Computed properties of Y3Li4Ge4 (Immm)

This crystal was modelled from Y3Cu4Ge4 (Immm) by replacing Cu by Li.

Our DFT code relaxed the cell in r2SCAN, with our DFT code's soft PAW datasets, plane waves to 500 eV, Gaussian smearing of 0.1 eV. A copy was also relaxed with PBEsol (our DFT code), the machine-learned potential MACE-MPA-0 and the hybrid HISS (our DFT code).

Computing times, on virtual CPUs of a shared AMD EPYC server
Method | k-points | One run
r2SCAN (our DFT code) | 8×8×8 | 1.7 min on 1 CPU
PBEsol (our DFT code) | 8×8×8 | 81 s on 1 CPU
r2SCAN+rVV10 (our DFT code) | 8×8×8 | 2.4 min on 4 CPUs
MS-PBEl (VASP) | 8×8×8 | not given
HSE06 (our DFT code) | 8×8×8 | 39 s on 16 CPUs
HISS (our DFT code) | 8×8×8 | 42 s on 16 CPUs
MACE-MPA-0 | n/a | under 1 s on 1 CPU
One run is the wall time to compute the 11-atom cell from scratch, at fixed geometry with those k-points, plus any analysis of its bands, orbitals and charges, which differs between methods.

HISS tends to make a metal's bands too wide and its moments too large, so a GGA is often nearer to measurement. HISS is a doubly range-separated hybrid on PBE, with exact exchange only at middle range. The density of states is a broadened average over interpolated bands, and can be 20% or more from the value at the Fermi level itself.

Property | Method and value
Formation energy (eV/atom) | r2SCAN gives −0.762, PBEsol gives −0.718, MACE-MPA-0 gives −0.685
Volume per atom (Å³) | r2SCAN gives 18.75, PBEsol gives 18.19, MACE-MPA-0 gives 19.24, HISS gives 18.64
Bulk modulus (GPa) | r2SCAN gives 65, PBEsol gives 66, MACE-MPA-0 gives 62
Density of states within 0.4 eV of E_F (states/eV per atom) | r2SCAN gives 0.22, PBEsol gives 0.25, HISS gives 0.18
Shear modulus (GPa) | r2SCAN gives 52, PBEsol gives 52, MACE-MPA-0 gives 44
Debye temperature from elasticity (K) | r2SCAN gives 411, PBEsol gives 410, MACE-MPA-0 gives 378

It has no band gap in r2SCAN, and the states at the Fermi level are mainly Ge p and Y d. It has none in HSE06 or HISS either.

At 0 K, PBEsol finds no imaginary vibration at the zone centre.

The crystal is orthorhombic (Immm). Its primitive cell in POSCAR format:
Y3Li4Ge4
1.0
0 -4.3036 0
0 0 6.7005
-7.1516 2.1518 -3.3502
Li Ge Y
4 4 3
Direct
0.6725 0.9815 0.3449
0.3275 0.0185 0.6551
0.6725 0.3634 0.3449
0.3275 0.6366 0.6551
0.5 0.6878 0
0.5 0.3122 0
0.7862 0.7862 0.5725
0.2138 0.2138 0.4275
0 0 0
0.1298 0.6298 0.2597
0.8702 0.3702 0.7403